Relaxed structures from a DFT study of Mo on Mg's site in MgF2 (P42/mnm)

They can include metastable forms and reference structures, such as a clean host or a free molecule. Learned potentials proposed many of the starting structures, and made any amorphous part.

A periodic cell (F52Mg25Mo, net moment 2 μB), relaxed in DD-RSH-CAM:
78
Lattice="9.2388 0 -3.0447 0 4.6194 -9.1341 4.6194 9.2388 0" pbc="T T T"
F 8.34 10.127 -10.65
Mg 6.909 6.941 -10.644
F 10.148 8.331 -10.647
Mg 11.509 11.512 -10.632
F 10.136 12.947 -10.649
F 8.29 5.565 -10.484
Mo 0.003 4.62 -9.131
Mg 4.616 4.627 -9.132
Mg 9.238 4.618 -9.068
F 5.996 6.048 -9.12
F 10.659 6.038 -9.127
F 1.485 6.096 -9.135
F 3.239 7.859 -9.135
F 7.812 7.851 -9.12
Mg 9.233 9.222 -9.125
Mg 4.631 9.258 -9.139
F 10.629 10.63 -9.121
F 6.03 10.66 -9.136
F 12.434 12.441 -9.128
F 7.831 12.457 -9.136
F 5.516 3.721 -7.618
F 3.717 5.53 -7.605
F 8.33 5.526 -7.579
Mg 6.924 6.932 -7.607
Mg 2.35 6.965 -7.589
F 5.525 8.347 -7.617
F 10.141 8.329 -7.607
F 3.714 10.146 -7.614
F 8.338 10.133 -7.612
F 12.957 10.15 -7.646
Mg 6.954 11.538 -7.602
Mg 11.539 11.549 -7.609
F 0.95 3.673 -7.438
F 3.245 3.198 -6.077
F 7.808 3.232 -6.097
Mg 4.625 4.621 -6.09
Mg 9.228 4.608 -6.073
F 6.027 6.027 -6.09
F 10.636 6.009 -6.099
F 3.226 7.848 -6.079
F 7.836 7.831 -6.089
Mg 4.635 9.25 -6.105
Mg 9.238 9.237 -6.088
F 6.055 10.625 -6.081
F 10.618 10.66 -6.101
F 12.913 10.184 -4.739
Mg 2.324 2.308 -4.569
Mg 6.909 2.319 -4.576
F 5.525 3.724 -4.566
F 10.149 3.711 -4.564
F 3.722 5.529 -4.571
F 8.338 5.51 -4.561
Mg 2.312 6.929 -4.567
Mg 6.939 6.925 -4.572
Mg 11.513 6.892 -4.589
F 5.533 8.332 -4.599
F 10.146 8.328 -4.573
F 8.347 10.136 -4.56
F 0.906 3.708 -4.533
F 3.234 3.228 -3.058
Mg 4.63 4.636 -3.053
F 6.051 6.006 -3.058
F 3.204 7.819 -3.051
F 7.867 7.81 -3.058
Mg 4.625 9.24 -3.11
F 1.429 1.416 -3.05
F 6.032 1.4 -3.043
F 7.833 3.198 -3.042
Mg 9.232 4.599 -3.039
F 10.624 5.998 -3.043
F 12.378 7.761 -3.043
Mg 9.247 9.231 -3.046
F 5.573 8.293 -1.694
F 3.727 0.91 -1.529
Mg 2.354 2.345 -1.546
F 5.523 3.731 -1.528
F 3.715 5.527 -1.531
Mg 6.954 6.916 -1.534

A periodic cell (F52Mg25Mo, charge -2, net moment 4 μB), relaxed in DD-RSH-CAM:
78
Lattice="9.2388 0 -3.0447 0 4.6194 -9.1341 4.6194 9.2388 0" pbc="T T T"
Mg 6.966 6.757 -10.719
F 8.341 10.094 -10.67
Mg 11.558 11.491 -10.72
F 10.152 8.299 -10.64
F 9.899 12.649 -10.563
F 8.641 5.884 -10.294
F 1.544 6.067 -9.18
Mg 4.651 9.231 -9.154
Mg 4.607 4.559 -9.148
Mg 9.322 4.619 -9.098
F 6.029 5.978 -9.114
F 3.277 7.836 -9.145
F 7.775 7.909 -9.099
Mg 9.239 9.199 -9.143
F 6.067 10.611 -9.137
F 10.682 10.565 -9.137
F 7.788 12.437 -9.103
F 12.444 12.464 -9.117
Mg 6.964 6.912 -7.65
F 12.999 10.135 -7.68
Mg 11.566 11.532 -7.667
F 5.511 3.694 -7.633
F 3.744 5.504 -7.628
F 8.401 5.538 -7.57
Mg 2.289 6.869 -7.634
F 5.556 8.307 -7.62
F 10.15 8.3 -7.622
F 3.728 10.035 -7.582
F 8.36 10.126 -7.626
Mg 6.954 11.515 -7.582
F 1.086 3.643 -7.315
F 7.799 3.296 -6.194
F 10.605 10.675 -6.18
Mg 4.626 4.647 -6.124
Mg 9.275 4.604 -6.091
F 10.686 5.999 -6.085
F 6.042 6.052 -6.125
F 3.254 7.793 -6.106
F 7.853 7.803 -6.111
Mg 4.65 9.186 -6.111
Mg 9.247 9.223 -6.104
F 6.091 10.555 -6.074
F 3.325 3.147 -6.044
F 1.567 5.973 -6.011
F 8.296 1.108 -4.918
Mg 6.9 2.394 -4.681
F 5.626 3.874 -4.681
Mg 2.364 2.255 -4.574
F 10.151 3.67 -4.606
F 3.768 5.502 -4.556
F 8.338 5.474 -4.579
Mg 2.365 6.913 -4.562
Mg 6.969 6.914 -4.574
F 5.55 8.3 -4.588
F 10.13 8.307 -4.628
F 8.311 10.05 -4.605
F 0.947 3.673 -4.515
Mg 11.607 6.852 -4.538
F 5.66 1.817 -3.348
F 1.485 1.355 -3.068
F 3.248 3.176 -3.07
F 7.836 3.157 -3.087
Mg 4.707 4.524 -3.069
Mg 9.232 4.52 -3.052
F 10.597 5.87 -3.076
F 6.08 5.987 -3.054
F 3.257 7.822 -3.138
F 7.853 7.815 -3.073
Mo 13.224 8.764 -3.136
Mg 4.649 9.245 -3.09
Mg 9.454 9.249 -3.033
F 6.862 0.251 -2.289
F 3.753 5.389 -1.612
F 5.519 8.255 -1.602
F 3.824 0.885 -1.549
Mg 2.365 2.274 -1.525
F 5.596 3.674 -1.509
Mg 6.975 6.922 -1.533

A periodic cell (F52Mg25Mo, charge -1, net moment 1 μB), relaxed in HSE06:
78
Lattice="9.2388 0 -3.0447 0 4.6194 -9.1341 4.6194 9.2388 0" pbc="T T T"
Mo 13.847 13.847 -12.174
Mg 6.915 6.93 -10.655
F 8.334 10.138 -10.652
F 10.145 8.33 -10.632
Mg 11.526 11.53 -10.63
F 10.139 12.947 -10.633
F 8.25 5.599 -10.393
Mg 4.6 4.636 -9.132
Mg 9.234 4.62 -9.095
F 10.656 6.037 -9.103
F 5.955 6.065 -9.111
F 1.552 6.152 -9.138
F 3.26 7.888 -9.136
F 7.795 7.886 -9.111
Mg 9.225 9.232 -9.128
Mg 4.633 9.27 -9.137
F 6.056 10.613 -9.136
F 10.623 10.625 -9.116
F 7.879 12.435 -9.133
F 12.435 12.442 -9.099
F 12.949 10.153 -7.651
F 5.528 3.725 -7.623
F 3.718 5.533 -7.584
F 8.327 5.545 -7.572
Mg 6.921 6.932 -7.614
Mg 2.331 6.951 -7.593
F 5.529 8.337 -7.608
F 10.14 8.328 -7.607
F 3.714 10.148 -7.598
F 8.328 10.144 -7.611
Mg 11.54 11.547 -7.6
Mg 6.94 11.553 -7.616
F 0.986 3.641 -7.344
F 3.282 3.183 -6.072
F 7.791 3.268 -6.101
Mg 4.634 4.613 -6.089
Mg 9.229 4.612 -6.08
F 6.025 6.019 -6.087
F 10.634 6.006 -6.098
F 7.839 7.839 -6.092
F 3.229 7.852 -6.08
Mg 4.634 9.246 -6.098
Mg 9.23 9.245 -6.09
F 6.072 10.59 -6.077
F 10.581 10.675 -6.107
F 12.878 10.217 -4.834
Mg 2.323 2.311 -4.579
Mg 6.923 2.305 -4.562
F 5.535 3.714 -4.567
F 10.15 3.709 -4.58
F 3.723 5.53 -4.571
F 8.334 5.52 -4.571
Mg 2.312 6.929 -4.567
Mg 6.942 6.926 -4.564
Mg 11.532 6.907 -4.585
F 5.537 8.313 -4.606
F 10.145 8.325 -4.595
F 8.335 10.133 -4.555
F 0.915 3.705 -4.527
F 1.428 1.415 -3.079
F 3.241 3.233 -3.062
Mg 4.639 4.626 -3.051
F 6.068 5.972 -3.067
F 3.207 7.821 -3.075
F 7.907 7.793 -3.067
Mg 4.629 9.238 -3.083
F 5.985 1.423 -3.045
F 7.807 3.244 -3.042
Mg 9.23 4.588 -3.042
F 10.603 5.97 -3.042
F 12.312 7.706 -3.04
Mg 9.264 9.221 -3.046
F 5.614 8.259 -1.786
F 3.724 0.911 -1.545
Mg 2.337 2.328 -1.549
F 5.529 3.72 -1.526
F 3.718 5.528 -1.547
Mg 6.948 6.928 -1.523

A periodic cell (F52Mg25Mo, charge -1, net moment 1 μB), relaxed in DD-RSH-CAM:
78
Lattice="9.2388 0 -3.0447 0 4.6194 -9.1341 4.6194 9.2388 0" pbc="T T T"
F 8.334 10.13 -10.651
Mg 6.909 6.928 -10.646
F 10.137 8.333 -10.635
Mg 11.515 11.516 -10.633
F 10.122 12.947 -10.63
F 8.214 5.584 -10.381
Mg 4.601 4.636 -9.13
Mg 9.23 4.615 -9.102
F 10.663 6.046 -9.111
F 5.956 6.072 -9.099
F 1.575 6.174 -9.148
F 3.276 7.9 -9.135
F 7.793 7.875 -9.11
Mg 9.221 9.228 -9.129
Mg 4.638 9.271 -9.135
F 6.051 10.633 -9.137
F 10.619 10.624 -9.121
F 7.855 12.444 -9.127
F 12.416 12.425 -9.099
Mo 4.62 13.855 -9.131
F 12.959 10.141 -7.65
F 5.512 3.724 -7.619
F 3.723 5.53 -7.588
F 8.33 5.537 -7.575
Mg 6.924 6.931 -7.61
Mg 2.336 6.958 -7.601
F 10.134 8.333 -7.608
F 5.536 8.352 -7.606
F 3.725 10.138 -7.593
F 8.334 10.134 -7.609
Mg 6.939 11.546 -7.602
Mg 11.539 11.543 -7.606
F 0.971 3.606 -7.332
F 3.27 3.184 -6.065
F 7.781 3.267 -6.115
Mg 4.63 4.616 -6.09
Mg 9.225 4.614 -6.084
F 6.028 6.026 -6.09
F 10.636 6.015 -6.097
F 3.227 7.842 -6.081
F 7.835 7.831 -6.088
Mg 4.638 9.243 -6.094
Mg 9.233 9.242 -6.089
F 6.082 10.59 -6.063
F 10.593 10.673 -6.113
F 12.893 10.252 -4.846
Mg 2.324 2.315 -4.573
Mg 6.924 2.312 -4.576
F 5.529 3.723 -4.57
F 10.137 3.72 -4.585
F 3.729 5.524 -4.57
F 8.327 5.506 -4.572
Mg 2.312 6.929 -4.567
Mg 6.939 6.926 -4.568
Mg 11.527 6.9 -4.577
F 5.533 8.321 -4.603
F 10.14 8.327 -4.591
F 8.351 10.133 -4.56
F 0.904 3.717 -4.528
F 1.447 1.433 -3.079
F 6.007 1.413 -3.051
F 3.244 3.234 -3.057
F 6.07 5.982 -3.068
F 3.2 7.812 -3.067
F 7.907 7.786 -3.079
Mg 4.633 9.242 -3.076
F 7.812 3.225 -3.041
Mg 4.642 4.63 -3.05
Mg 9.225 4.587 -3.043
F 10.587 5.957 -3.043
F 12.288 7.683 -3.031
Mg 9.262 9.222 -3.048
F 5.649 8.274 -1.797
F 3.741 0.91 -1.548
Mg 2.348 2.342 -1.546
F 5.529 3.728 -1.527
F 3.726 5.525 -1.543
Mg 6.954 6.93 -1.532
